Relaxed structures: ZrTiO4

Films of ZrTiO4 with (110) faces were cut to different thicknesses. Each has the bulk's composition, and bare surfaces. Indices refer to the conventional cell of the ordered crystal (I41md). On the tetragonal axes of the simpler crystal in which Ti and Zr aren't told apart, (110) is of the type {100}. The in-plane lattice was held at the bulk's, and all atoms relaxed.

ZrTiO4 (I41md), relaxed in HSE06:
{"group": "I4_1md", "cell": {"a": 6.675, "c": 6.198}, "sites": [["O", "8b", 0, 0.3043, 0.5131], ["O", "8b", 0, 0.309, 0.9821], ["Ti", "4a", 0, 0, 0.5001], ["Zr", "4a", 0, 0, 0.9994]]}

ZrTiO4 (I41md), relaxed in r2SCAN+rVV10:
{"group": "I4_1md", "cell": {"a": 6.676, "c": 6.213}, "sites": [["O", "8b", 0, 0.3032, 0.5131], ["O", "8b", 0, 0.3084, 0.9823], ["Ti", "4a", 0, 0, 0.4997], ["Zr", "4a", 0, 0, 0.9995]]}

The (110) surface of ZrTiO4 (I41md), 4.7 Å film, relaxed in HSE06:
12
Lattice="5.6463 0.0061 0 -2.2511 5.1782 0 0 0 17.218" pbc="T T F"
O 2.117 0.342 6.527
O 3.917 3.136 6.502
Zr 3.515 1.426 7.438
Ti -0.507 4.027 7.488
O -0.216 2.085 8.197
O 1.393 4.591 8.284
O -1.43 4.588 8.934
O 2.608 2.088 9.021
Ti 2.317 4.03 9.73
Zr 0.692 1.422 9.78
O 4.94 0.345 10.691
O 1.094 3.132 10.716

The (110) surface of ZrTiO4 (I41md), 4.7 Å film, relaxed in PBEsol:
12
Lattice="5.6463 0.0001 0 -2.2566 5.1758 0 0 0 17.218" pbc="T T F"
O 2.103 0.353 6.531
O 3.893 3.136 6.511
Zr 3.514 1.42 7.449
Ti -0.508 4.023 7.493
O -0.199 2.073 8.168
O 1.4 4.573 8.262
O 2.625 2.073 9.05
O -1.423 4.573 8.956
Ti 2.315 4.023 9.725
Zr 0.69 1.42 9.769
O 4.927 0.353 10.687
O 1.07 3.136 10.707

The (110) surface of ZrTiO4 (I41md), 4.7 Å film, relaxed in r2SCAN:
12
Lattice="5.6641 0.0086 0 -2.2558 5.1955 0 0 0 17.218" pbc="T T F"
O 2.11 0.355 6.53
O 3.913 3.158 6.507
Zr 3.529 1.432 7.438
Ti -0.504 4.04 7.489
O -0.2 2.083 8.179
O 1.412 4.597 8.267
O 2.632 2.088 9.039
O -1.42 4.593 8.951
Ti 2.328 4.044 9.729
Zr 0.696 1.427 9.78
O 4.942 0.359 10.688
O 1.081 3.153 10.711

The (110) surface of ZrTiO4 (I41md), 4.7 Å film, relaxed in r2SCAN+rVV10:
12
Lattice="5.651 0.0132 0 -2.2465 5.1853 0 0 0 17.218" pbc="T T F"
O 2.098 0.361 6.537
O 3.894 3.163 6.516
Zr 3.524 1.431 7.441
Ti -0.498 4.032 7.491
O -0.188 2.075 8.167
O 1.418 4.586 8.259
O -1.408 4.579 8.959
O 2.638 2.082 9.051
Ti 2.327 4.038 9.727
Zr 0.698 1.424 9.777
O 4.924 0.368 10.681
O 1.068 3.157 10.702

The (110) surface of ZrTiO4 (I41md), 7.1 Å film, relaxed in HSE06:
18
Lattice="5.6463 0.0061 0 -2.2511 5.1782 0 0 0 19.5797" pbc="T T F"
O 2.287 0.206 6.482
O 3.998 3.083 6.495
Zr 3.629 1.328 7.438
Ti -0.419 3.933 7.477
O -0.155 2.063 8.181
O 1.474 4.595 8.386
O 2.566 2.127 8.907
O -1.46 4.597 8.888
Zr 0.854 1.305 9.79
Ti 2.546 3.887 9.79
O 4.797 0.499 10.691
O 0.924 3.202 10.672
O 3.623 3.188 11.194
O 1.953 0.682 11.398
Ti 3.772 1.188 12.103
Zr -0.233 3.858 12.142
O -0.726 2.179 13.098
O 1.228 4.897 13.085

The (110) surface of ZrTiO4 (I41md), 7.1 Å film, relaxed in PBEsol:
18
Lattice="5.6463 0.0001 0 -2.2566 5.1758 0 0 0 19.5797" pbc="T T F"
O 2.285 0.213 6.473
O 3.983 3.081 6.499
Zr 3.63 1.327 7.441
Ti -0.411 3.932 7.483
O -0.137 2.051 8.164
O 1.475 4.571 8.367
O 2.576 2.11 8.923
O -1.452 4.583 8.903
Zr 0.85 1.299 9.79
Ti 2.541 3.88 9.79
O 4.782 0.5 10.677
O 0.905 3.205 10.657
O 3.601 3.179 11.213
O 1.935 0.694 11.416
Ti 3.769 1.194 12.097
Zr -0.234 3.858 12.139
O -0.718 2.179 13.106
O 1.233 4.882 13.081

The (110) surface of ZrTiO4 (I41md), 7.1 Å film, relaxed in r2SCAN:
18
Lattice="5.6641 0.0086 0 -2.2558 5.1955 0 0 0 19.5797" pbc="T T F"
O 2.28 0.22 6.476
O 3.998 3.104 6.492
Zr 3.642 1.337 7.429
Ti -0.415 3.949 7.476
O -0.142 2.064 8.166
O 1.488 4.6 8.367
O 2.587 2.126 8.917
O -1.451 4.604 8.9
Zr 0.857 1.309 9.79
Ti 2.555 3.901 9.79
O 4.8 0.51 10.68
O 0.915 3.221 10.662
O 3.622 3.202 11.213
O 1.949 0.694 11.414
Ti 3.785 1.198 12.104
Zr -0.23 3.873 12.151
O -0.709 2.178 13.104
O 1.248 4.905 13.088

The (110) surface of ZrTiO4 (I41md), 7.1 Å film, relaxed in r2SCAN+rVV10:
18
Lattice="5.651 0.0132 0 -2.2465 5.1853 0 0 0 19.5797" pbc="T T F"
O 2.261 0.232 6.486
O 3.981 3.11 6.505
Zr 3.637 1.338 7.432
Ti -0.407 3.943 7.481
O -0.131 2.055 8.157
O 1.491 4.582 8.357
O 2.593 2.118 8.93
O -1.436 4.588 8.914
Zr 0.857 1.309 9.79
Ti 2.553 3.898 9.79
O 0.905 3.224 10.65
O 4.78 0.517 10.666
O 3.605 3.198 11.223
O 1.936 0.701 11.423
Ti 3.777 1.203 12.098
Zr -0.227 3.869 12.148
O -0.691 2.165 13.094
O 1.26 4.892 13.075

The (110) surface of ZrTiO4 (I41md), 9.4 Å film, relaxed in HSE06:
24
Lattice="5.6463 0.0061 0 -2.2511 5.1782 0 0 0 21.9415" pbc="T T F"
O 2.248 0.222 6.457
O 3.918 3.133 6.464
Zr 3.553 1.398 7.406
Ti -0.492 3.967 7.453
O -0.215 2.088 8.152
O 1.413 4.622 8.372
O 2.516 2.158 8.867
O -1.494 4.615 8.866
Ti 2.411 4.009 9.743
Zr 0.78 1.361 9.772
O 4.842 0.438 10.692
O 0.96 3.199 10.676
O 3.717 3.027 11.25
O 2.086 0.61 11.266
Ti 3.536 1.419 12.199
Zr -0.346 3.95 12.169
O -0.369 2.026 13.075
O 1.391 4.747 13.074
O 2.538 2.033 13.569
O -1.341 4.677 13.789
Ti 0.634 1.378 14.488
Zr 2.428 3.987 14.536
O 5.044 0.544 15.477
O 1.122 2.811 15.485

The (110) surface of ZrTiO4 (I41md), 9.4 Å film, relaxed in PBEsol:
24
Lattice="5.6463 0.0001 0 -2.2566 5.1758 0 0 0 21.9415" pbc="T T F"
O 2.239 0.235 6.453
O 3.907 3.13 6.469
Zr 3.554 1.394 7.412
Ti -0.486 3.968 7.461
O -0.202 2.079 8.143
O 1.407 4.603 8.359
O 2.524 2.149 8.883
O -1.494 4.606 8.879
Ti 2.409 3.998 9.748
Zr 0.773 1.358 9.772
O 4.828 0.441 10.695
O 0.95 3.197 10.679
O 3.699 3.029 11.246
O 2.079 0.609 11.263
Ti 3.537 1.41 12.193
Zr -0.355 3.946 12.169
O -0.366 2.019 13.063
O 1.395 4.737 13.058
O 2.535 2.016 13.583
O -1.33 4.667 13.798
Ti 0.642 1.381 14.48
Zr 2.426 3.982 14.529
O 5.035 0.542 15.472
O 1.111 2.822 15.489

The (110) surface of ZrTiO4 (I41md), 9.4 Å film, relaxed in r2SCAN:
24
Lattice="5.6641 0.0086 0 -2.2558 5.1955 0 0 0 21.9415" pbc="T T F"
O 2.239 0.238 6.45
O 3.921 3.153 6.46
Zr 3.566 1.405 7.397
Ti -0.487 3.983 7.45
O -0.204 2.089 8.138
O 1.426 4.628 8.354
O 2.536 2.159 8.874
O -1.487 4.624 8.875
Ti 2.423 4.02 9.745
Zr 0.78 1.367 9.769
O 4.846 0.449 10.69
O 0.959 3.214 10.673
O 2.087 0.617 11.269
O 3.718 3.047 11.251
Ti 3.551 1.422 12.197
Zr -0.348 3.965 12.172
O -0.359 2.026 13.066
O 1.408 4.757 13.068
O 2.554 2.03 13.587
O -1.331 4.687 13.803
Ti 0.641 1.385 14.491
Zr 2.438 4.003 14.545
O 5.048 0.556 15.481
O 1.111 2.836 15.492

The (110) surface of ZrTiO4 (I41md), 9.4 Å film, relaxed in r2SCAN+rVV10:
24
Lattice="5.651 0.0132 0 -2.2465 5.1853 0 0 0 21.9415" pbc="T T F"
O 2.221 0.248 6.463
O 3.903 3.16 6.479
Zr 3.561 1.404 7.405
Ti -0.48 3.977 7.461
O -0.192 2.081 8.134
O 1.431 4.615 8.352
O 2.541 2.153 8.891
O -1.472 4.609 8.894
Zr 0.778 1.366 9.774
Ti 2.425 4.011 9.75
O 4.826 0.458 10.69
O 0.953 3.214 10.67
O 2.077 0.622 11.272
O 3.702 3.051 11.252
Ti 3.548 1.418 12.191
Zr -0.346 3.959 12.168
O -0.349 2.016 13.047
O 1.417 4.746 13.051
O 2.555 2.022 13.59
O -1.315 4.674 13.808
Ti 0.643 1.385 14.48
Zr 2.438 3.997 14.536
O 5.026 0.567 15.463
O 1.098 2.841 15.478
